Relaxed structures: MnSnO3

Biaxial strain was applied to MnSnO3 in the (0001) plane. Positive strain is tensile. The atoms and the rest of the lattice relaxed, so that the only stress is the imposed one.

MnSnO3 (R3c), -2% biaxial strain in the (0001) plane, spin-polarized, relaxed in PBEsol:
{"group": "R3c", "cell": {"a": 5.256, "c": 14.401}, "sites": [["Mn", "6a", 0, 0, 0.1393], ["O", "18b", 0.0392, 0.3596, 0.4197], ["Sn", "6a", 0, 0, 0.3516]]}

MnSnO3 (R3c), -1% biaxial strain in the (0001) plane, spin-polarized, relaxed in PBEsol:
{"group": "R3c", "cell": {"a": 5.309, "c": 14.235}, "sites": [["Mn", "6a", 0, 0, 0.3622], ["O", "18b", 0.0138, 0.307, 0.2467], ["Sn", "6a", 0, 0, 0.1477]]}

MnSnO3 (R3c), +1% biaxial strain in the (0001) plane, spin-polarized, relaxed in PBEsol:
{"group": "R3c", "cell": {"a": 5.417, "c": 13.919}, "sites": [["Mn", "6a", 0, 0, 0.3648], ["O", "18b", 0.015, 0.3071, 0.2463], ["Sn", "6a", 0, 0, 0.1464]]}

MnSnO3 (R3c), +2% biaxial strain in the (0001) plane, spin-polarized, relaxed in PBEsol:
{"group": "R3c", "cell": {"a": 5.47, "c": 13.77}, "sites": [["Mn", "6a", 0, 0, 0.1341], ["O", "18b", 0.0416, 0.3594, 0.4206], ["Sn", "6a", 0, 0, 0.3542]]}

MnSnO3 (R3c), +2% biaxial strain in the (0001) plane, other dimensions held, spin-polarized, relaxed in PBEsol:
{"group": "R3c", "cell": {"a": 5.47, "c": 14.076}, "sites": [["Mn", "6a", 0, 0, 0.1357], ["O", "18b", 0.0416, 0.359, 0.4204], ["Sn", "6a", 0, 0, 0.3532]]}
